Relaxed structures: BiNbO4

In BiNbO4, one Bi atom in 4 (6-fold site) was replaced by Si or Sb. All runs used one cell of 24 atoms, in which the atoms and the lattice relaxed.

BiNbO4 (P-1), relaxed in HSE06:
{"group": "P-1", "cell": {"a": 5.531, "b": 7.647, "c": 8.005, "alpha": 102.06, "beta": 90.31, "gamma": 92.86}, "sites": [["Bi", "2i", 0.2167, 0.1631, 0.8699], ["Bi", "2i", 0.2664, 0.1216, 0.3683], ["Nb", "2i", 0.2547, 0.6727, 0.8219], ["Nb", "2i", 0.277, 0.6561, 0.3216], ["O", "2i", 0.039, 0.8443, 0.3478], ["O", "2i", 0.0588, 0.8923, 0.8215], ["O", "2i", 0.0615, 0.4566, 0.2802], ["O", "2i", 0.2039, 0.6707, 0.0452], ["O", "2i", 0.3386, 0.6809, 0.5496], ["O", "2i", 0.4227, 0.4488, 0.7697], ["O", "2i", 0.4615, 0.1723, 0.1429], ["O", "2i", 0.4964, 0.1043, 0.68]]}

Si substituting for Bi (6-fold site) in BiNbO4 (P-1), 1 in 4, spin-polarized, relaxed in HSE06:
24
Lattice="5.4469 -0.2632 0.1103 0.013 7.6644 -0.0931 0.0864 1.6455 7.9186" pbc="T T T"
O 4.312 2.466 0.413
O 3.044 6.338 1.145
Nb 1.434 5.358 1.335
O 0.538 7.219 1.484
Si 1.119 1.094 1.66
O 2.336 3.755 1.827
O 5.113 4.476 2.275
O 2.564 1.144 2.507
Nb 3.982 3.016 2.475
O 5.373 1.535 2.696
Bi 3.884 7.073 2.977
O 1.984 5.884 3.544
O 3.658 3.093 4.258
Bi 1.517 2.004 5.062
O 0.249 7.48 5.074
Nb 1.566 6.06 5.344
O 2.811 7.879 5.277
O 0.419 4.643 5.603
O 3.246 5.364 6.058
O 5.16 1.942 6.532
Nb 4.134 3.676 6.62
O 2.581 2.668 6.769
Bi 4.316 7.672 6.807
O 1.218 6.721 7.489

Si substituting for Bi (6-fold site) in BiNbO4 (P-1), 1 in 4, spin-polarized, relaxed in PBEsol:
24
Lattice="5.4355 -0.2714 0.1067 0 7.6251 -0.1114 0.0809 1.616 7.7284" pbc="T T T"
O 4.377 2.469 0.435
O 3.024 6.323 1.021
Nb 1.418 5.358 1.304
O 0.526 7.231 1.402
Si 1.132 1.158 1.582
O 2.293 3.706 1.722
O 5.051 4.531 2.245
O 2.589 1.182 2.426
Nb 3.952 3.012 2.408
O 5.392 1.568 2.696
Bi 3.935 7.046 2.933
O 2.004 5.798 3.381
O 3.604 3.082 4.23
O 0.212 7.377 4.816
Bi 1.492 1.971 4.938
O 2.794 7.79 5.114
Nb 1.544 5.98 5.193
O 0.425 4.516 5.412
O 3.243 5.314 5.921
O 5.117 1.857 6.411
Nb 4.108 3.577 6.445
O 2.524 2.634 6.724
Bi 4.297 7.5 6.685
O 1.143 6.657 7.238

Si substituting for Bi (6-fold site) in BiNbO4 (P-1), 1 in 4, spin-polarized, relaxed in r2SCAN:
24
Lattice="5.4563 -0.2648 0.106 0.0103 7.6574 -0.0822 0.0815 1.6544 7.856" pbc="T T T"
O 4.345 2.48 0.43
O 3.049 6.352 1.105
Nb 1.433 5.376 1.333
O 0.537 7.247 1.455
Si 1.128 1.129 1.634
O 2.324 3.75 1.808
O 5.1 4.521 2.278
O 2.576 1.164 2.477
Nb 3.984 3.027 2.463
O 5.403 1.56 2.701
Bi 3.915 7.078 2.978
O 1.993 5.873 3.486
O 3.653 3.094 4.27
Bi 1.504 2.008 5.025
O 0.229 7.462 4.991
O 2.813 7.87 5.231
Nb 1.555 6.047 5.299
O 0.421 4.601 5.542
O 3.252 5.358 6.009
O 5.16 1.917 6.512
Nb 4.13 3.65 6.569
O 2.564 2.656 6.77
Bi 4.313 7.623 6.787
O 1.196 6.721 7.406

Sb substituting for Bi (6-fold site) in BiNbO4 (P-1), 1 in 4, relaxed in HSE06:
24
Lattice="5.5121 -0.2827 0.0924 -0.015 7.6522 -0.0225 0.0596 1.7127 7.893" pbc="T T T"
O 4.309 2.382 0.424
Sb 1.176 1.349 1.221
O 3.006 6.415 1.182
Nb 1.419 5.386 1.398
O 0.402 7.163 1.461
O 2.336 3.748 1.888
O 5.172 4.411 2.26
O 2.689 1.196 2.575
Nb 3.992 3.006 2.562
O 5.339 1.523 2.767
Bi 3.976 7.117 2.987
O 1.914 5.902 3.579
O 3.702 3.173 4.34
Bi 1.504 1.95 5.027
O 0.25 7.56 5.148
O 2.828 7.87 5.334
Nb 1.56 6.088 5.368
O 0.365 4.713 5.67
O 3.217 5.356 6.083
O 5.225 1.959 6.543
Nb 4.14 3.682 6.578
O 2.611 2.61 6.754
Bi 4.334 7.677 6.868
O 1.216 6.747 7.537

Sb substituting for Bi (6-fold site) in BiNbO4 (P-1), 1 in 4, relaxed in PBEsol:
24
Lattice="5.5001 -0.2846 0.0806 -0.0183 7.6296 -0.0498 0.0433 1.6793 7.7119" pbc="T T T"
O 4.369 2.399 0.446
Sb 1.161 1.396 1.115
O 2.999 6.388 1.052
Nb 1.408 5.394 1.359
O 0.385 7.156 1.37
O 2.294 3.7 1.774
O 5.127 4.455 2.233
O 2.677 1.208 2.505
Nb 3.97 3.003 2.478
O 5.328 1.543 2.773
Bi 4.003 7.111 2.946
O 1.947 5.834 3.422
O 3.616 3.166 4.289
Bi 1.486 1.917 4.861
O 0.226 7.483 4.901
Nb 1.543 6.03 5.232
O 2.824 7.81 5.167
O 0.371 4.608 5.477
O 3.221 5.339 5.969
O 5.202 1.911 6.414
Nb 4.12 3.611 6.399
O 2.568 2.582 6.689
Bi 4.332 7.566 6.752
O 1.126 6.681 7.288

Sb substituting for Bi (6-fold site) in BiNbO4 (P-1), 1 in 4, relaxed in r2SCAN:
24
Lattice="5.5247 -0.2843 0.0897 -0.0174 7.6522 -0.0076 0.0571 1.7279 7.8456" pbc="T T T"
O 4.325 2.394 0.447
Sb 1.179 1.38 1.193
O 3.022 6.429 1.153
Nb 1.424 5.411 1.399
O 0.403 7.185 1.442
O 2.328 3.751 1.882
O 5.172 4.448 2.266
O 2.688 1.205 2.564
Nb 4.001 3.019 2.55
O 5.358 1.537 2.779
Bi 3.998 7.13 3.007
O 1.928 5.907 3.538
O 3.692 3.176 4.349
Bi 1.498 1.957 4.982
O 0.24 7.562 5.09
Nb 1.555 6.089 5.344
O 2.842 7.877 5.298
O 0.368 4.69 5.627
O 3.229 5.365 6.053
O 5.234 1.953 6.529
Nb 4.141 3.669 6.542
O 2.603 2.601 6.754
Bi 4.338 7.658 6.868
O 1.205 6.756 7.473
